Relaxed structures: Mn5Al8

In Mn5Al8, one Al atom in 16 (next to 8 Al and 4 Mn) was replaced by Co, Ni or Cu. All runs used one cell of 26 atoms, in which the atoms and the lattice relaxed.

Co substituting for Al (next to 8 Al and 4 Mn) in Mn5Al8 (R3m), 1 in 16, spin-polarized, relaxed in PBEsol (doubtful):
26
Lattice="0.0271 -0.0157 -7.6267 -6.1778 -3.6013 -2.5273 0.0299 7.1508 -2.5273" pbc="T T T"
Mn -6.113 2.023 -11.006
Mn -4.809 4.283 -11.006
Al -3.919 2.263 -9.656
Al -6.095 3.519 -9.134
Al -3.822 -0.607 -9.009
Al -1.386 3.614 -9.009
Al -6.078 1.025 -8.556
Al -3.927 4.751 -8.556
Mn -2.083 1.203 -8.399
Mn -2.083 -1.236 -7.237
Mn 0.029 2.422 -7.237
Co -4.914 2.837 -7.15
Al -3.776 0.609 -6.544
Al -2.415 2.965 -6.544
Mn -1.276 0.737 -5.935
Mn -6.099 3.521 -5.07
Al -2.187 -1.285 -4.65
Mn -4.099 2.367 -4.723
Al 0.019 2.537 -4.65
Al -6.136 -2.083 -4.469
Al -1.264 6.356 -4.469
Al -4.698 0.034 -3.933
Al -2.378 4.052 -3.933
Al -2.197 1.269 -3.562
Mn -4.023 -2.344 -3.253
Mn 0.018 4.656 -3.253

Ni substituting for Al (next to 8 Al and 4 Mn) in Mn5Al8 (R3m), 1 in 16, spin-polarized, relaxed in PBEsol (doubtful):
26
Lattice="0.0378 -0.0218 -7.6226 -6.1768 -3.6021 -2.5202 0.0311 7.1504 -2.5202" pbc="T T T"
Mn -6.113 2.017 -10.979
Mn -4.803 4.285 -10.979
Al -3.904 2.254 -9.67
Al -6.095 3.519 -9.123
Al -3.815 -0.615 -8.99
Al -1.375 3.611 -8.99
Al -6.078 1.016 -8.562
Al -3.918 4.756 -8.562
Mn -2.062 1.191 -8.387
Mn -2.072 -1.24 -7.232
Al -6.144 -1.063 -7.155
Mn 0.038 2.415 -7.232
Ni -4.879 2.817 -7.158
Al -2.152 5.852 -7.155
Al -3.77 0.601 -6.525
Al -2.406 2.964 -6.525
Mn -1.264 0.73 -5.945
Mn -6.1 3.522 -5.054
Mn -4.089 2.361 -4.713
Al -6.135 -2.072 -4.467
Al -1.273 6.349 -4.467
Al -4.694 0.043 -3.916
Al -2.384 4.044 -3.916
Al -2.185 1.261 -3.564
Mn -4.035 -2.35 -3.235
Mn 0.017 4.67 -3.235

Cu substituting for Al (next to 8 Al and 4 Mn) in Mn5Al8 (R3m), 1 in 16, spin-polarized, relaxed in PBEsol (doubtful):
26
Lattice="0.0331 -0.0191 -7.619 -6.1962 -3.609 -2.5216 0.0274 7.1706 -2.5216" pbc="T T T"
Mn -6.14 2.03 -10.976
Mn -4.829 4.302 -10.976
Al -3.918 2.262 -9.688
Al -6.132 3.54 -9.128
Al -3.843 -0.611 -8.981
Al -1.392 3.634 -8.981
Al -6.128 1.013 -8.585
Al -3.941 4.801 -8.585
Mn -2.07 1.195 -8.387
Mn -2.083 -1.24 -7.232
Al -6.17 -1.058 -7.155
Mn 0.032 2.424 -7.232
Al -2.169 5.872 -7.155
Cu -4.834 2.791 -7.134
Al -3.765 0.571 -6.497
Al -2.377 2.975 -6.497
Mn -1.268 0.732 -5.953
Mn -6.139 3.544 -5.05
Mn -4.101 2.367 -4.697
Al -6.166 -2.054 -4.474
Al -1.304 6.367 -4.474
Al -4.72 0.051 -3.912
Al -2.404 4.062 -3.912
Al -2.186 1.262 -3.572
Mn -4.062 -2.357 -3.249
Mn 0.011 4.696 -3.249

Cu substituting for Al (next to 8 Al and 4 Mn) in Mn5Al8 (R3m), 1 in 16, spin-polarized, relaxed in r2SCAN (doubtful):
26
Lattice="0.0371 -0.0214 -7.8228 -6.3681 -3.6699 -2.5875 -0.0058 7.3499 -2.5875" pbc="T T T"
Mn -6.315 3.646 -12.924
Mn -6.319 1.822 -11.169
Mn -4.738 4.561 -11.169
Al -4.064 2.347 -9.878
Al -6.332 3.656 -9.414
Al -3.974 -0.445 -9.325
Al -1.602 3.664 -9.325
Al -6.322 1.106 -8.644
Mn -2.142 1.237 -8.595
Al -4.119 4.921 -8.644
Mn -2.261 -1.323 -7.529
Mn 0.015 2.62 -7.529
Al -6.305 -1.092 -7.319
Cu -5.089 2.938 -7.314
Al -2.207 6.007 -7.319
Al -3.975 0.602 -6.791
Al -2.509 3.142 -6.791
Mn -1.533 0.885 -6.012
Mn -4.116 2.376 -4.88
Al -6.35 -2.074 -4.628
Al -1.379 6.536 -4.628
Al -4.71 0.01 -4.137
Al -2.364 4.074 -4.137
Al -2.23 1.287 -3.503
Mn -4.132 -2.372 -3.3
Mn -0.012 4.764 -3.3
